Relaxed structures: Cs2Tl2Br3F3

In Cs2Tl2Br3F3, every Tl atom was replaced by Al, Ga or In. Each began in the structure of Cs2Tl2Br3F3, and the atoms and the lattice relaxed within its symmetry.

Cs2Al2Br3F3 (R3m), unstable to distortion according to a learned potential, relaxed in LDA (Quantum ESPRESSO):
{"group": "R3m", "cell": {"a": 7.166, "c": 16.505}, "sites": [["Al", "3a", 0, 0, 0.5187], ["Al", "3a", 0, 0, 0.9735], ["Br", "9b", 0.0098, 0.5049, 0.7448], ["Cs", "3a", 0, 0, 0.2483], ["Cs", "3a", 0, 0, 0.757], ["F", "9b", 0.2114, 0.4229, 0.5894]]}

Cs2Al2Br3F3 (R3m), held on the lattice of Cs2Tl2Br3F3, relaxed in LDA (Quantum ESPRESSO):
{"group": "R3m", "cell": {"a": 7.312, "c": 17.492}, "sites": [["Al", "3a", 0, 0, 0.5024], ["Al", "3a", 0, 0, 0.9775], ["Br", "9b", 0.0121, 0.506, 0.748], ["Cs", "3a", 0, 0, 0.2499], ["Cs", "3a", 0, 0, 0.7154], ["F", "9b", 0.2104, 0.4208, 0.6036]]}
